Computed properties of HgCuSTe (R3m)

This crystal was modelled from HgZnSTe (R3m; itself made from ZnS by substitution) by replacing Zn by Cu.

How was it computed?
We optimised the atoms and lattice with plane-wave PBE in VASP, keeping the symmetry. For comparison we relaxed it with the machine-learned potential PET-OMat-S.

Computing times, on virtual CPUs of a shared server
Method | k-points | One run
PBE (VASP) | 9×9×9 | 5.4 min on 4 CPUs
PET-OMat-S | n/a | under 1 s on 1 CPU
One run is the wall time to compute the 8-atom cell from scratch, at fixed geometry with those k-points, plus any analysis of its bands, orbitals and charges, which differs between methods.

The density of states is a broadened average over interpolated bands, and can be 20% or more from the value at the Fermi level itself. The formation energy's elemental references include the S8 molecule.

Where are the atoms?
The crystal is trigonal (R3m). Its primitive cell in fractional coordinates:
a, b, c = 4.061, 4.061, 14.6 Å; α, β, γ = 82.01°, 90°, 60°
S 0.9382 0.1235 0.8147
S 0.4383 0.1234 0.3149
Cu 0.4897 0.0206 0.4691
Cu 0.762 0.4759 0.2861
Te 0.1808 0.6383 0.5425
Te 0.7001 0.5998 0.1004
Hg 0.9957 0.0086 0.9871
Hg 0.2451 0.5099 0.7352

What does the calculation predict?
Formation energy (eV/atom): PBE gives −0.049, PET-OMat-S gives −0.064
Volume per atom (Å³): PBE gives 25.73, PET-OMat-S gives 25.55
Bulk modulus (GPa): PET-OMat-S gives 50
Density of states at E_F (states/eV per atom): PBE gives 0.61

It has no band gap in PBE, and the states at the Fermi level are mainly Cu d and Te p.

What is known of its stability?
At 0 K, PET-OMat-S finds no imaginary vibration in a supercell of 32 atoms.